Trigonal Y5La3Sb8 from first principles

This crystal was modelled from Y5Sc3Sb8 (R-3m) by replacing Sc by La.

How was it computed?
We optimised the atoms and lattice with plane-wave r2SCAN in VASP, keeping the symmetry. For comparison we relaxed it with PBEsol (VASP) and the machine-learned potential MACE-MPA-0.

Computing times, on virtual CPUs of a shared Intel Xeon server
Method | k-points | One run
r2SCAN (VASP) | 5×5×5 | 4.1 min on 16 CPUs
PBEsol (VASP) | 5×5×5 | 4.4 min on 8 CPUs
HSE06 (VASP) | 3×3×3 | 26 min on 16 CPUs
MACE-MPA-0 | n/a | under 1 s on 1 CPU
One run is the wall time to compute the 16-atom cell from scratch, at fixed geometry with those k-points, plus any analysis of its bands, orbitals and charges, which differs between methods.

What does the calculation predict?
Formation energy (eV/atom): r2SCAN gives −1.448, PBEsol gives −1.210, MACE-MPA-0 gives −1.205
Volume per atom (Å³): r2SCAN gives 31.92, PBEsol gives 30.46, MACE-MPA-0 gives 31.93
Bulk modulus (GPa): MACE-MPA-0 gives 55

It has no band gap in r2SCAN.

What is known of its stability?
At 0 K, MACE-MPA-0 finds no imaginary vibration at the zone centre.

Where are the atoms?
data_Y5La3Sb8
_symmetry_space_group_name_H-M 'R-3m'
_symmetry_Int_Tables_number 166
_cell_length_a 8.976
_cell_length_b 8.976
_cell_length_c 21.959
_cell_angle_alpha 90
_cell_angle_beta 90
_cell_angle_gamma 120
loop_
_atom_site_label
_atom_site_fract_x
_atom_site_fract_y
_atom_site_fract_z
La1 0 0.5 0
Y1 0 0 0
Y2 0 0 0.5
Y3 0 0.5 0.5
Sb1 0 0 0.2456
Sb2 0.1637 0.3275 0.0863

La has 6 Sb at 3.23 Å; Y has 6 Sb at 3.12 to 3.17 Å.